La3CoAl2O9 (P4/mmm)

La3CoAl2O9 was derived from La3FeAl2O9 (P4/mmm; itself made from LaAlO3 by substitution) by replacing Fe by Co.

Method
Structure relaxed by PBEsol in the program VASP. Relaxed separately: the machine-learned potential MACE-MPA-0.

Computing times, on virtual CPUs of a shared server
Method | k-points | One run
PBEsol (VASP) | 9×9×3 | 3.2 min on 8 CPUs
MACE-MPA-0 | n/a | under 1 s on 1 CPU
One run is the wall time to compute the 15-atom cell from scratch, at fixed geometry with those k-points, plus any analysis of its bands, orbitals and charges, which differs between methods.

The density of states is a broadened average over interpolated bands, and can be 20% or more from the value at the Fermi level itself. The orbitals' densities at the program's own Fermi level add up to more than the PBEsol density of states. Two such values in three are over 10% too low, and some by half. PBEsol often misses the gap of magnetic compounds like this one. The spins were started parallel, and another order may lie lower.

Structure
The crystal is tetragonal (P4/mmm). Its primitive cell in fractional coordinates:
a, b, c = 3.772, 3.772, 11.312 Å; α, β, γ = 90°, 90°, 90°
O 0 0.5 0
O 0 0 0.1666
O 0.5 0 0
O 0 0.5 0.3334
O 0 0 0.5
O 0.5 0 0.3334
O 0 0.5 0.6666
O 0 0 0.8334
O 0.5 0 0.6666
Al 0 0 0.3342
Al 0 0 0.6658
Co 0 0 0
La 0.5 0.5 0.1639
La 0.5 0.5 0.5
La 0.5 0.5 0.8361

Stability
At 0 K, MACE-MPA-0 finds it unstable, with imaginary vibration in a supercell of 60 atoms (down to 186i cm⁻¹).

Properties
Property | PBEsol | MACE-MPA-0
Formation energy (eV/atom) | −3.078 | n/a
Spin moment per atom (μB) | 0.07 | n/a
Volume per atom (Å³) | 10.73 | 11.26
Bulk modulus (GPa) | n/a | 173
Density of states within 0.4 eV of E_F (states/eV per atom) | 0.18 | n/a

It has no band gap in PBEsol, and the states at the Fermi level are mainly Co d.